TlGaAlSb3 (P3m1)

TlGaAlSb3 was derived from InGaAlSb3 (P3m1; itself made from GaSb by substitution) by replacing In by Tl.

PBEsol: plane-wave DFT (VASP), gave the structure
PET-MAD-S 1.6: machine-learned potential, relaxed for itself

Computing times, on virtual CPUs of a shared server
Method | k-points | One run
PBEsol (VASP) | 10×10×4 | not given
r2SCAN+D3(BJ) (GPAW) | 10×10×4 | 2.9 min on 8 CPUs
HSE06 (VASP) | 6×6×2 | not given
PET-MAD-S 1.6 | n/a | under 1 s on 1 CPU
One run is the wall time to compute the 6-atom cell from scratch, at fixed geometry with those k-points, plus any analysis of its bands, orbitals and charges, which differs between methods.

The density of states is a broadened average over interpolated bands, and can be 20% or more from the value at the Fermi level itself. The orbitals' densities at the program's own Fermi level add up to more than the PBEsol density of states. Two such values in three are over 10% too low, and some by half.

data_TlGaAlSb3
_symmetry_space_group_name_H-M 'P3m1'
_symmetry_Int_Tables_number 156
_cell_length_a 4.455
_cell_length_b 4.455
_cell_length_c 10.957
_cell_angle_alpha 90
_cell_angle_beta 90
_cell_angle_gamma 120
loop_
_atom_site_label
_atom_site_fract_x
_atom_site_fract_y
_atom_site_fract_z
Al1 0.3333 0.6667 0.3254
Ga1 0 0 0.0056
Tl1 0.6667 0.3333 0.6708
Sb1 0.6667 0.3333 0.9309
Sb2 0.3333 0.6667 0.5683
Sb3 0 0 0.249

At 0 K, PET-MAD-S 1.6 finds no imaginary vibration in a supercell of 24 atoms.

Property | Method and value
Formation energy (eV/atom) | PBEsol gives 0.007, PET-MAD-S 1.6 gives −0.115
Volume per atom (Å³) | PBEsol gives 31.38, PET-MAD-S 1.6 gives 31.80
Bulk modulus (GPa) | PET-MAD-S 1.6 gives 46
Density of states at E_F (states/eV per atom) | PBEsol gives 0.04

It has no band gap in PBEsol.